Relaxed structures: In3GaSbAs3

In In3GaSbAs3, every Ga atom was replaced by B or Al. Each began in the structure of In3GaSbAs3, and the atoms and the lattice relaxed within its symmetry.

In3GaSbAs3 (R3m), relaxed in GAM (VASP):
{"group": "R3m", "cell": {"a": 4.449, "c": 43.589}, "sites": [["As", "3a", 0, 0, 0.0009], ["As", "3a", 0, 0, 0.2511], ["As", "3a", 0, 0, 0.5013], ["Ga", "3a", 0, 0, 0.059], ["In", "3a", 0, 0, 0.3135], ["In", "3a", 0, 0, 0.5637], ["In", "3a", 0, 0, 0.8138], ["Sb", "3a", 0, 0, 0.7468]]}

In3GaSbAs3 (R3m), relaxed in r2SCAN+D3(BJ)-ATM (our DFT code):
{"group": "R3m", "cell": {"a": 4.307, "c": 42.198}, "sites": [["As", "3a", 0, 0, 0.4988], ["As", "3a", 0, 0, 0.7488], ["As", "3a", 0, 0, 0.999], ["Ga", "3a", 0, 0, 0.941], ["In", "3a", 0, 0, 0.1864], ["In", "3a", 0, 0, 0.4363], ["In", "3a", 0, 0, 0.6864], ["Sb", "3a", 0, 0, 0.2533]]}

In3GaSbAs3 (R3m), relaxed in LC-ωPBE+SOC (our DFT code):
{"group": "R3m", "cell": {"a": 4.231, "c": 41.562}, "sites": [["As", "3a", 0, 0, 0.4987], ["As", "3a", 0, 0, 0.7488], ["As", "3a", 0, 0, 0.9991], ["Ga", "3a", 0, 0, 0.9409], ["In", "3a", 0, 0, 0.1864], ["In", "3a", 0, 0, 0.4364], ["In", "3a", 0, 0, 0.6865], ["Sb", "3a", 0, 0, 0.2532]]}

In3BSbAs3 (R3m), relaxed in PBEsol (our DFT code):
{"group": "R3m", "cell": {"a": 4.142, "c": 41.329}, "sites": [["As", "3a", 0, 0, 0.5], ["As", "3a", 0, 0, 0.7461], ["As", "3a", 0, 0, 0.9922], ["B", "3a", 0, 0, 0.9422], ["In", "3a", 0, 0, 0.1907], ["In", "3a", 0, 0, 0.4367], ["In", "3a", 0, 0, 0.683], ["Sb", "3a", 0, 0, 0.259]]}

In3BSbAs3 (R3m), relaxed in GAM (VASP):
{"group": "R3m", "cell": {"a": 4.257, "c": 42.363}, "sites": [["As", "3a", 0, 0, 0.0081], ["As", "3a", 0, 0, 0.2538], ["As", "3a", 0, 0, 0.4999], ["B", "3a", 0, 0, 0.0572], ["In", "3a", 0, 0, 0.3173], ["In", "3a", 0, 0, 0.5635], ["In", "3a", 0, 0, 0.8095], ["Sb", "3a", 0, 0, 0.7407]]}

In3BSbAs3 (R3m), relaxed in HSE06 (our DFT code):
{"group": "R3m", "cell": {"a": 4.157, "c": 41.435}, "sites": [["As", "3a", 0, 0, 0.4999], ["As", "3a", 0, 0, 0.7462], ["As", "3a", 0, 0, 0.9924], ["B", "3a", 0, 0, 0.9424], ["In", "3a", 0, 0, 0.1905], ["In", "3a", 0, 0, 0.4366], ["In", "3a", 0, 0, 0.683], ["Sb", "3a", 0, 0, 0.2589]]}

In3AlSbAs3 (R3m), relaxed in r2SCAN (our DFT code):
{"group": "R3m", "cell": {"a": 4.333, "c": 42.35}, "sites": [["Al", "3a", 0, 0, 0.0589], ["As", "3a", 0, 0, 0.0009], ["As", "3a", 0, 0, 0.2511], ["As", "3a", 0, 0, 0.5013], ["In", "3a", 0, 0, 0.3135], ["In", "3a", 0, 0, 0.5637], ["In", "3a", 0, 0, 0.8138], ["Sb", "3a", 0, 0, 0.7468]]}

In3AlSbAs3 (R3m), relaxed in PBEsol (our DFT code):
{"group": "R3m", "cell": {"a": 4.318, "c": 42.194}, "sites": [["Al", "3a", 0, 0, 0.059], ["As", "3a", 0, 0, 0.0008], ["As", "3a", 0, 0, 0.251], ["As", "3a", 0, 0, 0.5013], ["In", "3a", 0, 0, 0.3134], ["In", "3a", 0, 0, 0.5637], ["In", "3a", 0, 0, 0.8138], ["Sb", "3a", 0, 0, 0.747]]}

In3AlSbAs3 (R3m), relaxed in GAM (VASP):
{"group": "R3m", "cell": {"a": 4.441, "c": 43.447}, "sites": [["Al", "3a", 0, 0, 0.0589], ["As", "3a", 0, 0, 0.0014], ["As", "3a", 0, 0, 0.2513], ["As", "3a", 0, 0, 0.5012], ["In", "3a", 0, 0, 0.3137], ["In", "3a", 0, 0, 0.5637], ["In", "3a", 0, 0, 0.8135], ["Sb", "3a", 0, 0, 0.7464]]}

In3AlSbAs3 (R3m), relaxed in r2SCAN+D3(BJ)-ATM (our DFT code):
{"group": "R3m", "cell": {"a": 4.316, "c": 42.185}, "sites": [["Al", "3a", 0, 0, 0.0589], ["As", "3a", 0, 0, 0.0009], ["As", "3a", 0, 0, 0.2511], ["As", "3a", 0, 0, 0.5013], ["In", "3a", 0, 0, 0.3135], ["In", "3a", 0, 0, 0.5637], ["In", "3a", 0, 0, 0.8138], ["Sb", "3a", 0, 0, 0.7469]]}

In3AlSbAs3 (R3m), relaxed in HSE06 (our DFT code):
{"group": "R3m", "cell": {"a": 4.331, "c": 42.337}, "sites": [["Al", "3a", 0, 0, 0.059], ["As", "3a", 0, 0, 0.0009], ["As", "3a", 0, 0, 0.2511], ["As", "3a", 0, 0, 0.5013], ["In", "3a", 0, 0, 0.3135], ["In", "3a", 0, 0, 0.5637], ["In", "3a", 0, 0, 0.8137], ["Sb", "3a", 0, 0, 0.7469]]}

In3AlSbAs3 (R3m), relaxed in LC-ωPBE+SOC (our DFT code):
{"group": "R3m", "cell": {"a": 4.245, "c": 41.617}, "sites": [["Al", "3a", 0, 0, 0.0589], ["As", "3a", 0, 0, 0.0005], ["As", "3a", 0, 0, 0.251], ["As", "3a", 0, 0, 0.5014], ["In", "3a", 0, 0, 0.3132], ["In", "3a", 0, 0, 0.5637], ["In", "3a", 0, 0, 0.8139], ["Sb", "3a", 0, 0, 0.7474]]}
